Crystal record: Cu2ClI (P3m1)

The starting structure is that of CuCl (P6_3mc), with half of the Cl replaced by I in one ordered arrangement.

Method
VASP relaxed the cell in PBEsol, with PBE PAW potentials (Cl, Cu, I), a 520 eV cutoff, Gaussian smearing of 0.02 eV. That geometry also served for G0W0@PBE (ABINIT). A copy was also relaxed with the machine-learned potential PET-MAD-S 1.6.

Computing times, on virtual CPUs of a shared server
Method | k-points | One run
PBEsol (VASP) | 9×9×5 | not given
rSCAN (Quantum ESPRESSO) | 9×9×5 | 6 min on 4 CPUs
PBE0 (PySCF) | 5×5×3 | not given
G0W0@PBE (ABINIT) | 4×4×2 | not given
PET-MAD-S 1.6 | n/a | under 1 s on 1 CPU
One run is the wall time to compute the 4-atom cell from scratch, at fixed geometry with those k-points, plus any analysis of its bands, orbitals and charges, which differs between methods.

A machine-learned potential finds that this structure, once disturbed, distorts and gains at least 15 meV per atom. The G0W0@PBE gap is rough, as its k-mesh is coarse. Spin-orbit coupling is left out of the properties listed below, though the crystal holds I. The formation energy's elemental references include the I2 molecule.

Properties
Property | PBEsol | G0W0@PBE | PET-MAD-S 1.6
Band gap (eV) | 0.46 | 1.07 | n/a
Formation energy (eV/atom) | −0.307 | n/a | −0.392
Volume per atom (Å³) | 22.49 | n/a | 23.29
Bulk modulus (GPa) | n/a | n/a | 49

In PBEsol the gap is direct; the valence edge is mainly Cu d and I p; the conduction edge is mainly Cu s and Cl s. The hybrid PBE0 in the program PySCF disagrees on the band gap, giving 2.25 eV. The tight-binding model GFN1-xTB disagrees on the band gap, giving 1.91 eV.

Stability
At 0 K, PBEsol finds no imaginary vibration at the zone centre.

Structure
The crystal is trigonal (P3m1). Its primitive cell in POSCAR format:
Cu2ClI
1.0
3.9935 0 0
-1.9967 3.4585 0
0 0 6.513
Cl Cu I
1 2 1
Direct
0 0 0.4967
0 0 0.8463
0.6667 0.3333 0.3996
0.6667 0.3333 0.0074